Computed properties of In4AlNP4 (R3m)

In4AlNP4 was built from Ga4AlNP4 (R3m; itself made from GaP by substitution) by replacing Ga by In.

VASP relaxed the cell in r2SCAN, with PBE PAW potentials (N, Al, P, In_d), a 520 eV cutoff, Gaussian smearing of 0.02 eV. A copy was also relaxed with PBEsol (VASP) and the machine-learned potential PET-OMat-S.

Computing times, on virtual CPUs of a shared Intel Xeon server
Method | k-points | One run
r2SCAN (VASP) | 8×8×8 | 3.7 min on 6 CPUs
PBEsol (VASP) | 8×8×8 | 3.5 min on 2 CPUs
r2SCAN+rVV10 (VASP) | 8×8×8 | 18 min on 4 CPUs
PET-OMat-S | n/a | under 1 s on 1 CPU
One run is the wall time to compute the 10-atom cell from scratch, at fixed geometry with those k-points, plus any analysis of its bands, orbitals and charges, which differs between methods.

A machine-learned potential finds that this structure, once disturbed, distorts and gains at least 155 meV per atom. The formation energy's elemental references include orthorhombic P.

data_In4AlNP4
_symmetry_space_group_name_H-M 'R3m'
_symmetry_Int_Tables_number 160
_cell_length_a 3.983
_cell_length_b 3.983
_cell_length_c 49.287
_cell_angle_alpha 90
_cell_angle_beta 90
_cell_angle_gamma 120
loop_
_atom_site_label
_atom_site_fract_x
_atom_site_fract_y
_atom_site_fract_z
N1 0 0 0.7471
Al1 0 0 0.405
P1 0 0 0.9535
P2 0 0 0.5491
P3 0 0 0.1447
P4 0 0 0.3577
In1 0 0 0.0049
In2 0 0 0.6005
In3 0 0 0.196
In4 0 0 0.7914

Al has 3 N at 2.34 and 1 P at 2.33 Å.

At 0 K, PET-OMat-S finds it unstable, with imaginary vibration at the zone centre (down to 84i cm⁻¹).

Property | Method and value
Formation energy (eV/atom) | r2SCAN gives −0.219, PBEsol gives −0.089, PET-OMat-S gives −0.099
Volume per atom (Å³) | r2SCAN gives 22.57, PBEsol gives 22.30, PET-OMat-S gives 23.17

It has no band gap in r2SCAN.